Relaxed structures: Co2NiAl

Shear strain was applied to Co2NiAl between [100] and [001]. The strain is the decrease of the right angle between them, in hundredths of a radian. Indices refer to the conventional cell of the ordered crystal (I4/mmm). On the tetragonal axes of the simpler crystal in which Al and Ni aren't told apart, [001] is of the type <001> and [100] is of the type <110>. Only the atoms relaxed in the strained cells.

Co2NiAl (I4/mmm), +0.75% shear strain between [100] and [001], spin-polarized, relaxed in PBEsol (VASP):
{"group": "C2/m", "cell": {"a": 7.873, "b": 3.518, "c": 3.518, "beta": 116.11}, "sites": [["Al", "2a", 0, 0, 0], ["Co", "4i", 0.25, 0, 0.7499], ["Ni", "2d", 0, 0.5, 0.5]]}

Co2NiAl (I4/mmm), +1.5% shear strain between [100] and [001], spin-polarized, relaxed in PBEsol (VASP):
{"group": "C2/m", "cell": {"a": 7.85, "b": 3.518, "c": 3.518, "beta": 115.77}, "sites": [["Al", "2a", 0, 0, 0], ["Co", "4i", 0.25, 0, 0.7497], ["Ni", "2d", 0, 0.5, 0.5]]}

Co2NiAl (I4/mmm), +2.25% shear strain between [100] and [001], spin-polarized, relaxed in PBEsol (VASP):
{"group": "C2/m", "cell": {"a": 7.826, "b": 3.518, "c": 3.518, "beta": 115.42}, "sites": [["Al", "2a", 0, 0, 0], ["Co", "4i", 0.25, 0, 0.7496], ["Ni", "2d", 0, 0.5, 0.5]]}
